Relaxed structures: Hf5NbIn2

In Hf5NbIn2, one In atom in 8 was replaced by Mg, Zn or Sn. All runs used one cell of 32 atoms, in which the atoms and the lattice relaxed.

Hf5NbIn2 (C2/m), relaxed in r2SCAN:
{"group": "C2/m", "cell": {"a": 6.181, "b": 6.18, "c": 9.566, "beta": 108.84}, "sites": [["Hf", "2a", 0, 0, 0], ["Hf", "8j", 0.1288, 0.25, 0.7573], ["In", "4i", 0.2499, 0, 0.4999], ["Nb", "2b", 0, 0.5, 0]]}

Hf5NbIn2 (started in C2/m), relaxed in PBEsol (doubtful: it relaxed to a cell whose proportions differ from the given one's by over 8%):
{"group": "Fmmm", "cell": {"a": 6.117, "b": 6.119, "c": 17.946}, "sites": [["Hf", "4a", 0, 0, 0], ["Hf", "16j", 0.25, 0.25, 0.121], ["In", "8i", 0, 0, 0.2499], ["Nb", "4b", 0, 0, 0.5]]}

Mg substituting for In in Hf5NbIn2 (C2/m), 1 in 8, relaxed in r2SCAN:
32
Lattice="-8.7179 -0.0003 -0.0002 0.0003 8.7179 0.0002 2.1794 2.1794 -9.0983" pbc="T T T"
Nb -4.361 4.357 -9.093
Nb 0.002 4.356 -9.085
Nb -4.362 8.72 -9.085
Hf -4.369 2.176 -6.885
Hf 0.009 2.18 -6.893
Hf -6.542 4.349 -6.885
Hf -2.178 4.36 -6.905
Hf -4.358 6.54 -6.905
Hf -0.003 6.536 -6.913
Hf -6.537 8.727 -6.893
Hf -2.181 8.715 -6.913
Mg -2.179 6.539 -4.551
In -0.036 8.682 -4.551
In -6.539 2.178 -4.55
In -2.179 2.178 -4.548
In -4.322 4.396 -4.546
In -0.036 4.396 -4.547
In -6.539 6.538 -4.548
In -4.322 8.682 -4.547
Hf -4.37 2.179 -2.211
Hf 0.012 2.181 -2.214
Hf -6.538 4.348 -2.211
Hf -2.179 4.364 -2.186
Hf -4.354 6.539 -2.186
Hf -0.003 6.539 -2.19
Hf -6.537 8.73 -2.214
Hf -2.179 8.715 -2.19
Hf -8.712 0.005 -0.007
Hf -4.365 0.005 -0.006
Hf -8.713 4.353 -0.006
Hf -4.364 4.354 -0.002
Nb -2.177 6.541 -0.008

Mg substituting for In in Hf5NbIn2 (C2/m), 1 in 8, relaxed in PBEsol (doubtful: it relaxed to a cell whose proportions differ from the given one's by over 8%):
32
Lattice="-8.6301 -0.0012 -0.0003 0.0012 8.6301 0.0003 2.1575 2.1575 -9.0167" pbc="T T T"
Nb -4.322 4.307 -9.01
Nb 0.008 4.311 -9.007
Nb -4.318 8.637 -9.007
Hf -0.001 6.472 -6.859
Hf -2.157 8.628 -6.859
Hf -4.324 2.154 -6.826
Hf 0.009 2.157 -6.835
Hf -6.475 4.305 -6.826
Hf -2.156 4.315 -6.849
Hf -4.314 6.473 -6.849
Hf -6.472 8.638 -6.835
In -6.474 2.155 -4.511
In -2.157 2.157 -4.509
In -4.281 4.348 -4.503
In -0.033 4.349 -4.506
In -6.472 6.472 -4.509
Mg -2.157 6.472 -4.51
In -4.28 8.596 -4.506
In -0.033 8.596 -4.508
Hf -4.326 2.157 -2.187
Hf 0.013 2.159 -2.192
Hf -6.472 4.303 -2.187
Hf -2.157 4.317 -2.158
Hf -4.312 6.472 -2.158
Hf 0 6.472 -2.164
Hf -6.469 8.641 -2.192
Hf -2.157 8.629 -2.164
Hf -8.625 0.004 -0.006
Hf -4.321 0.008 -0.005
Hf -8.621 4.308 -0.005
Hf -4.323 4.306 -0.004
Nb -2.153 6.476 -0.005

Zn substituting for In in Hf5NbIn2 (C2/m), 1 in 8, relaxed in r2SCAN:
32
Lattice="-8.7209 -0.0007 0.0003 0.0007 8.7209 -0.0003 2.1807 2.1807 -9.0012" pbc="T T T"
Nb -4.357 4.363 -9
Nb -0.002 4.364 -8.993
Nb -4.357 8.718 -8.993
Hf -4.361 2.178 -6.802
Hf 0.001 2.184 -6.8
Hf -6.542 4.359 -6.802
Hf -2.179 4.385 -6.792
Hf -4.335 6.541 -6.792
Hf -0.025 6.537 -6.791
Hf -6.536 8.721 -6.8
Hf -2.184 8.695 -6.791
In -6.541 2.179 -4.499
In -2.18 2.18 -4.501
In -4.317 4.404 -4.499
In -0.042 4.404 -4.5
In -6.54 6.54 -4.501
Zn -2.18 6.54 -4.496
In -4.317 8.678 -4.5
In -0.041 8.679 -4.503
Hf -4.36 2.177 -2.2
Hf 0.001 2.18 -2.199
Hf -6.543 4.36 -2.2
Hf -2.176 4.389 -2.213
Hf -4.331 6.544 -2.213
Hf -0.027 6.542 -2.212
Hf -6.54 8.721 -2.199
Hf -2.179 8.693 -2.212
Hf -4.358 4.363 -0.007
Hf -0.002 4.364 -0.001
Nb -2.183 6.538 -0.002
Hf -4.357 8.718 -0.001
Hf -0.003 8.718 -0.004

Zn substituting for In in Hf5NbIn2 (C2/m), 1 in 8, relaxed in PBEsol (doubtful: it relaxed to a cell whose proportions differ from the given one's by over 8%):
32
Lattice="-8.6381 -0.0017 0.0002 0.0017 8.6381 -0.0002 2.1601 2.1601 -8.9122" pbc="T T T"
Nb -4.315 4.321 -8.907
Nb -0.001 4.322 -8.906
Nb -4.315 8.635 -8.906
Hf -4.32 2.158 -6.739
Hf 0.001 2.163 -6.739
Hf -6.478 4.317 -6.739
Hf -2.159 4.344 -6.729
Hf -4.292 6.478 -6.729
Hf -0.025 6.474 -6.729
Hf -6.473 8.637 -6.739
Hf -2.162 8.612 -6.729
In -6.478 2.158 -4.456
In -2.159 2.159 -4.458
In -4.277 4.359 -4.452
In -0.04 4.36 -4.454
In -6.477 6.477 -4.458
Zn -2.158 6.478 -4.453
In -4.276 8.596 -4.454
In -0.039 8.597 -4.458
Hf -4.318 2.155 -2.172
Hf 0.001 2.159 -2.171
Hf -6.481 4.318 -2.172
Hf -2.154 4.347 -2.187
Hf -4.289 6.482 -2.187
Hf -0.026 6.48 -2.187
Hf -6.477 8.637 -2.171
Hf -2.157 8.61 -2.187
Hf -4.316 4.321 -0.007
Hf -0.002 4.322 0
Nb -2.161 6.476 -0.004
Hf -4.314 8.634 0
Hf -0.002 8.635 -0.004

Sn substituting for In in Hf5NbIn2 (C2/m), 1 in 8, relaxed in r2SCAN:
32
Lattice="-8.7521 -0.0006 -0.0009 0.0006 8.7521 0.0009 2.1873 2.1873 -9.0361" pbc="T T T"
Hf -2.185 6.567 -9.032
Hf 2.183 6.568 -9.035
Hf -2.183 10.935 -9.035
Hf 2.183 10.935 -9.034
Hf -4.373 2.187 -6.857
Hf -0.004 2.186 -6.852
Hf -6.564 4.378 -6.857
Hf -6.565 8.748 -6.852
Hf -2.189 4.373 -6.841
Hf -4.378 6.563 -6.841
Hf 0.002 6.564 -6.835
Hf -2.187 8.753 -6.835
In -6.564 2.187 -4.521
In -2.188 2.188 -4.52
In -4.404 4.348 -4.518
In 0.027 4.349 -4.515
In -6.564 6.563 -4.52
Sn -2.188 6.563 -4.522
In -4.403 8.778 -4.515
In 0.027 8.779 -4.513
Hf -4.372 2.188 -2.183
Hf -0.004 2.188 -2.179
Hf -6.563 4.38 -2.183
Hf -2.189 4.373 -2.2
Hf -4.379 6.563 -2.2
Hf 0.004 6.564 -2.196
Hf -6.564 8.747 -2.179
Hf -2.187 8.755 -2.196
Nb -6.56 2.191 -0.003
Nb -2.191 2.193 -0.002
Nb -6.559 6.56 -0.002
Nb -2.192 6.559 0

Sn substituting for In in Hf5NbIn2 (C2/m), 1 in 8, relaxed in PBEsol (doubtful: it relaxed to a cell whose proportions differ from the given one's by over 8%):
32
Lattice="-8.6654 -0.001 -0.0006 0.001 8.6654 0.0006 2.166 2.166 -8.9544" pbc="T T T"
Hf -2.16 6.505 -8.951
Hf -4.331 2.165 -6.802
Hf -0.003 2.165 -6.795
Hf -6.499 4.334 -6.802
Hf -2.167 4.329 -6.78
Hf -4.335 6.497 -6.78
Hf 0.002 6.499 -6.772
Hf -6.499 8.661 -6.795
Hf -2.166 8.667 -6.772
In -6.499 2.165 -4.481
In -2.166 2.166 -4.48
In -4.359 4.305 -4.477
In 0.026 4.306 -4.473
In -6.498 6.498 -4.48
Sn -2.166 6.498 -4.483
In -4.358 8.691 -4.473
In 0.027 8.691 -4.471
Hf -4.329 2.166 -2.16
Hf -0.003 2.166 -2.153
Hf -6.498 4.335 -2.16
Hf -2.166 4.33 -2.181
Hf -4.334 6.498 -2.181
Hf 0.003 6.5 -2.173
Hf -6.499 8.661 -2.153
Hf -2.165 8.668 -2.173
Nb -6.492 2.173 -0.002
Nb -2.173 2.175 -0.001
Hf -0.006 4.34 0.001
Nb -6.489 6.491 -0.001
Nb -2.174 6.49 0
Hf -4.325 8.658 0.001
Hf -0.006 8.658 0.001
